Relaxed structures: CoAg2Cu

The amount of Mn in CoAg2Cu was varied, by putting it in place of one Cu atom in cells of 32 and 16 atoms. In each cell the atoms and the lattice relaxed.

CoAg2Cu (Pmm2), spin-polarized, relaxed in r2SCAN:
{"group": "Pmm2", "cell": {"a": 2.689, "b": 4.517, "c": 4.794}, "sites": [["Ag", "1a", 0, 0, 0.3484], ["Ag", "1d", 0.5, 0.5, 0.1518], ["Co", "1c", 0.5, 0, 0.8284], ["Cu", "1b", 0, 0.5, 0.6715]]}

CoAg2Cu (Pmm2), spin-polarized, relaxed in HSEsol:
{"group": "Pmm2", "cell": {"a": 2.696, "b": 4.563, "c": 4.765}, "sites": [["Ag", "1a", 0, 0, 0.351], ["Ag", "1d", 0.5, 0.5, 0.1504], ["Co", "1c", 0.5, 0, 0.8371], ["Cu", "1b", 0, 0.5, 0.6616]]}

CoAg2Cu (Pmm2), spin-polarized, relaxed in HSE06:
{"group": "Pmm2", "cell": {"a": 2.733, "b": 4.635, "c": 4.849}, "sites": [["Ag", "1a", 0, 0, 0.3511], ["Ag", "1d", 0.5, 0.5, 0.1502], ["Co", "1c", 0.5, 0, 0.8371], ["Cu", "1b", 0, 0.5, 0.6616]]}

Mn substituting for Cu in CoAg2Cu (Pmm2), 12.5% Mn, spin-polarized, relaxed in r2SCAN:
{"group": "Imm2", "cell": {"a": 8.974, "b": 10.937, "c": 9.633}, "sites": [["Ag", "4c", 0.2467, 0.5, 0.5811], ["Ag", "4c", 0.2497, 0.5, 0.0708], ["Ag", "4d", 0, 0.1257, 0.1783], ["Ag", "4d", 0, 0.1257, 0.6712], ["Ag", "4d", 0, 0.3748, 0.1754], ["Ag", "4d", 0, 0.3749, 0.6787], ["Ag", "8e", 0.2485, 0.2488, 0.0731], ["Co", "8e", 0.2464, 0.1337, 0.3337], ["Co", "8e", 0.2493, 0.379, 0.3341], ["Cu", "2a", 0, 0, 0.4133], ["Cu", "2b", 0, 0.5, 0.4147], ["Cu", "2b", 0, 0.5, 0.9181], ["Cu", "4d", 0, 0.2525, 0.4179], ["Cu", "4d", 0, 0.2527, 0.9131], ["Mn", "2a", 0, 0, 0.9177]]}

Mn substituting for Cu in CoAg2Cu (Pmm2), 12.5% Mn, spin-polarized, relaxed in PBEsol:
{"group": "Imm2", "cell": {"a": 8.855, "b": 10.672, "c": 9.509}, "sites": [["Ag", "4c", 0.2488, 0.5, 0.5795], ["Ag", "4c", 0.2495, 0.5, 0.0757], ["Ag", "4d", 0, 0.1256, 0.1794], ["Ag", "4d", 0, 0.1264, 0.6715], ["Ag", "4d", 0, 0.3746, 0.6765], ["Ag", "4d", 0, 0.3749, 0.1775], ["Ag", "8e", 0.2484, 0.2494, 0.0712], ["Co", "8e", 0.2469, 0.1161, 0.8343], ["Co", "8e", 0.2494, 0.3802, 0.8343], ["Cu", "2a", 0, 0, 0.4164], ["Cu", "2b", 0, 0.5, 0.417], ["Cu", "2b", 0, 0.5, 0.9158], ["Cu", "4d", 0, 0.2515, 0.4156], ["Cu", "4d", 0, 0.252, 0.9131], ["Mn", "2a", 0, 0, 0.9143]]}

Mn substituting for Cu in CoAg2Cu (Pmm2), 25% Mn, spin-polarized, relaxed in r2SCAN:
{"group": "Fmm2", "cell": {"a": 8.976, "b": 10.933, "c": 9.681}, "sites": [["Ag", "8b", 0.25, 0.25, 0.4311], ["Ag", "8c", 0, 0.125, 0.8225], ["Ag", "8c", 0, 0.1278, 0.3247], ["Ag", "8d", 0.2468, 0, 0.421], ["Co", "16e", 0.2481, 0.1196, 0.6663], ["Cu", "4a", 0, 0, 0.5824], ["Cu", "8c", 0, 0.2458, 0.5844], ["Mn", "4a", 0, 0, 0.0849]]}

Mn substituting for Cu in CoAg2Cu (Pmm2), 25% Mn, spin-polarized, relaxed in PBEsol:
{"group": "Fmm2", "cell": {"a": 8.823, "b": 10.701, "c": 9.562}, "sites": [["Ag", "8b", 0.25, 0.25, 0.4307], ["Ag", "8c", 0, 0.1252, 0.8217], ["Ag", "8c", 0, 0.127, 0.3262], ["Ag", "8d", 0.2483, 0, 0.4204], ["Co", "16e", 0.2476, 0.1155, 0.1649], ["Cu", "4a", 0, 0, 0.5835], ["Cu", "8c", 0, 0.2488, 0.5867], ["Mn", "4a", 0, 0, 0.0855]]}

Mn substituting for Cu in CoAg2Cu (Pmm2), 25% Mn, spin-polarized, relaxed in HSEsol:
{"group": "Fmm2", "cell": {"a": 9.032, "b": 10.941, "c": 9.653}, "sites": [["Ag", "8b", 0.25, 0.25, 0.4315], ["Ag", "8c", 0, 0.1252, 0.8223], ["Ag", "8c", 0, 0.1277, 0.3251], ["Ag", "8d", 0.2464, 0, 0.4202], ["Co", "16e", 0.2478, 0.1223, 0.6691], ["Cu", "4a", 0, 0, 0.5803], ["Cu", "8c", 0, 0.2465, 0.5819], ["Mn", "4a", 0, 0, 0.0811]]}

Mn substituting for Cu in CoAg2Cu (Pmm2), 25% Mn, spin-polarized, relaxed in HSE06:
{"group": "Fmm2", "cell": {"a": 9.164, "b": 11.108, "c": 9.829}, "sites": [["Ag", "8b", 0.25, 0.25, 0.4321], ["Ag", "8c", 0, 0.1253, 0.8224], ["Ag", "8c", 0, 0.1277, 0.3246], ["Ag", "8d", 0.2462, 0, 0.4198], ["Co", "16e", 0.2477, 0.1222, 0.669], ["Cu", "4a", 0, 0, 0.5808], ["Cu", "8c", 0, 0.2462, 0.5824], ["Mn", "4a", 0, 0, 0.0806]]}
